Relaxed structures: CdZnTe2

The amount of Al in CdZnTe2 was varied, by putting it in place of one Cd atom in cells of 28 and 16 atoms. In each cell the atoms and the lattice relaxed.

CdZnTe2 (R3m), relaxed in r2SCAN+D3(BJ)-ATM (our DFT code):
{"group": "R3m", "cell": {"a": 4.447, "c": 21.981}, "sites": [["Cd", "3a", 0, 0, 0.9983], ["Te", "3a", 0, 0, 0.3808], ["Te", "3a", 0, 0, 0.8704], ["Zn", "3a", 0, 0, 0.5006]]}

CdZnTe2 (R3m), relaxed in revPBE+D3(BJ) (SIESTA):
{"group": "R3m", "cell": {"a": 4.453, "c": 22.016}, "sites": [["Cd", "3a", 0, 0, 0.9979], ["Te", "3a", 0, 0, 0.3805], ["Te", "3a", 0, 0, 0.8705], ["Zn", "3a", 0, 0, 0.5012]]}

Al substituting for Cd in CdZnTe2 (R3m), 14.3% Al, relaxed in r2SCAN (our DFT code):
{"group": "R3", "cell": {"a": 11.782, "c": 22.178}, "sites": [["Al", "3a", 0, 0, 0.8569], ["Cd", "9b", 0.0454, 0.239, 0.526], ["Cd", "9b", 0.1475, 0.719, 0.8608], ["Te", "3a", 0, 0, 0.477], ["Te", "3a", 0, 0, 0.9785], ["Te", "9b", 0.0474, 0.2385, 0.6533], ["Te", "9b", 0.0519, 0.2376, 0.1412], ["Te", "9b", 0.1406, 0.7109, 0.9879], ["Te", "9b", 0.1515, 0.7113, 0.479], ["Zn", "3a", 0, 0, 0.3577], ["Zn", "9b", 0.0496, 0.2397, 0.0215], ["Zn", "9b", 0.1456, 0.7133, 0.357]]}

Al substituting for Cd in CdZnTe2 (R3m), 14.3% Al, relaxed in PBE (our DFT code):
{"group": "R3", "cell": {"a": 11.931, "c": 22.292}, "sites": [["Al", "3a", 0, 0, 0.2857], ["Cd", "9b", 0.0523, 0.8137, 0.9489], ["Cd", "9b", 0.1397, 0.4275, 0.2839], ["Te", "3a", 0, 0, 0.1638], ["Te", "3a", 0, 0, 0.6655], ["Te", "9b", 0.0443, 0.8073, 0.8213], ["Te", "9b", 0.0446, 0.8186, 0.3301], ["Te", "9b", 0.1421, 0.4281, 0.1561], ["Te", "9b", 0.1476, 0.4293, 0.6678], ["Zn", "3a", 0, 0, 0.7855], ["Zn", "9b", 0.0465, 0.8124, 0.4532], ["Zn", "9b", 0.143, 0.4266, 0.7884]]}

Al substituting for Cd in CdZnTe2 (R3m), 14.3% Al, relaxed in r2SCAN+D3(BJ)-ATM (our DFT code):
{"group": "R3", "cell": {"a": 11.723, "c": 22.079}, "sites": [["Al", "3a", 0, 0, 0.286], ["Cd", "9b", 0.0524, 0.8143, 0.9486], ["Cd", "9b", 0.1397, 0.4277, 0.2834], ["Te", "3a", 0, 0, 0.1643], ["Te", "3a", 0, 0, 0.6659], ["Te", "9b", 0.0441, 0.8072, 0.8216], ["Te", "9b", 0.0447, 0.818, 0.3306], ["Te", "9b", 0.1422, 0.4281, 0.1562], ["Te", "9b", 0.1477, 0.4291, 0.6685], ["Zn", "3a", 0, 0, 0.7852], ["Zn", "9b", 0.0467, 0.8123, 0.4525], ["Zn", "9b", 0.1435, 0.4272, 0.7882]]}

Al substituting for Cd in CdZnTe2 (R3m), 14.3% Al, relaxed in revPBE+D3(BJ) (SIESTA):
{"group": "R3", "cell": {"a": 11.724, "c": 22.167}, "sites": [["Al", "3a", 0, 0, 0.7137], ["Cd", "9b", 0.0452, 0.2393, 0.3836], ["Cd", "9b", 0.1486, 0.72, 0.7187], ["Te", "3a", 0, 0, 0.3344], ["Te", "3a", 0, 0, 0.8346], ["Te", "9b", 0.0476, 0.239, 0.5103], ["Te", "9b", 0.0528, 0.2375, 0.9979], ["Te", "9b", 0.1401, 0.71, 0.845], ["Te", "9b", 0.1506, 0.7112, 0.3365], ["Zn", "3a", 0, 0, 0.2147], ["Zn", "9b", 0.05, 0.2386, 0.8777], ["Zn", "9b", 0.146, 0.7132, 0.2146]]}

Al substituting for Cd in CdZnTe2 (R3m), 25% Al, relaxed in r2SCAN (our DFT code):
{"group": "R3m", "cell": {"a": 8.914, "c": 22.149}, "sites": [["Al", "3a", 0, 0, 0.5012], ["Cd", "9b", 0.1677, 0.3355, 0.8361], ["Te", "3a", 0, 0, 0.1185], ["Te", "3a", 0, 0, 0.6262], ["Te", "9b", 0.0005, 0.5002, 0.63], ["Te", "9b", 0.0119, 0.5059, 0.1205], ["Zn", "3a", 0, 0, 0.9988], ["Zn", "9b", 0.0016, 0.5008, 0.9985]]}

Al substituting for Cd in CdZnTe2 (R3m), 25% Al, relaxed in PBE (our DFT code):
{"group": "R3m", "cell": {"a": 9.02, "c": 22.316}, "sites": [["Al", "3a", 0, 0, 0.4992], ["Cd", "9b", 0.0028, 0.5014, 0.4972], ["Te", "3a", 0, 0, 0.3746], ["Te", "3a", 0, 0, 0.8811], ["Te", "9b", 0.1672, 0.3343, 0.7033], ["Te", "9b", 0.1726, 0.3453, 0.2123], ["Zn", "3a", 0, 0, 0.0011], ["Zn", "9b", 0.1681, 0.3363, 0.3352]]}

Al substituting for Cd in CdZnTe2 (R3m), 25% Al, relaxed in r2SCAN+D3(BJ)-ATM (our DFT code):
{"group": "R3m", "cell": {"a": 8.864, "c": 22.061}, "sites": [["Al", "3a", 0, 0, 0.4985], ["Cd", "9b", 0.0017, 0.5009, 0.4971], ["Te", "3a", 0, 0, 0.3736], ["Te", "3a", 0, 0, 0.8816], ["Te", "9b", 0.1668, 0.3337, 0.7034], ["Te", "9b", 0.1726, 0.3452, 0.213], ["Zn", "3a", 0, 0, 0.0013], ["Zn", "9b", 0.1672, 0.3343, 0.3348]]}

Al substituting for Cd in CdZnTe2 (R3m), 25% Al, relaxed in revPBE+D3(BJ) (SIESTA):
{"group": "R3m", "cell": {"a": 8.873, "c": 22.138}, "sites": [["Al", "3a", 0, 0, 0.4971], ["Cd", "9b", 0.0011, 0.5006, 0.4973], ["Te", "3a", 0, 0, 0.3728], ["Te", "3a", 0, 0, 0.882], ["Te", "9b", 0.0006, 0.5003, 0.3706], ["Te", "9b", 0.1729, 0.3459, 0.2128], ["Zn", "3a", 0, 0, 0.0025], ["Zn", "9b", 0.0001, 0.5, 0.0011]]}
